Computed properties of BaSrHgBi2 (P3m1)

This crystal was built from BaSrZnAs2 (P3m1; itself made from Sr2ZnP2 by substitution) by replacing Zn by Hg, then replacing As by Bi.

Method
Structure relaxed by PBEsol in the program VASP. Also run on that structure: LAK (VASP). Relaxed separately: the machine-learned potential PET-OMAD-S.

Computing times, on virtual CPUs of a shared server
Method | k-points | One run
PBEsol (VASP) | 9×9×5 | 3.2 min on 1 CPU
LAK (VASP) | 9×9×5 | 7.1 min on 2 CPUs
PET-OMAD-S | n/a | under 1 s on 1 CPU
One run is the wall time to compute the 5-atom cell from scratch, at fixed geometry with those k-points, plus any analysis of its bands, orbitals and charges, which differs between methods.

The density of states is a broadened average over interpolated bands, and can be 20% or more from the value at the Fermi level itself. The orbitals' densities at the program's own Fermi level add up to more than the PBEsol density of states. Two such values in three are over 10% too low, and some by half.

Structure
data_BaSrHgBi2
_symmetry_space_group_name_H-M 'P3m1'
_symmetry_Int_Tables_number 156
_cell_length_a 4.985
_cell_length_b 4.985
_cell_length_c 8.447
_cell_angle_alpha 90
_cell_angle_beta 90
_cell_angle_gamma 120
loop_
_atom_site_label
_atom_site_fract_x
_atom_site_fract_y
_atom_site_fract_z
Hg1 0 0 0.915
Bi1 0 0 0.5365
Bi2 0.6667 0.3333 0.0271
Sr1 0.3333 0.6667 0.7365
Ba1 0.3333 0.6667 0.2848

Properties
Property | PBEsol | PET-OMAD-S | LAK
Formation energy (eV/atom) | −0.694 | −0.703 | n/a
Volume per atom (Å³) | 36.36 | 36.14 | n/a
Bulk modulus (GPa) | n/a | 31 | n/a
Density of states at E_F (states/eV per atom) | 0.17 | n/a | 0.11

It has no band gap in PBEsol.

Stability
At 0 K, PET-OMAD-S finds no imaginary vibration in a supercell of 40 atoms.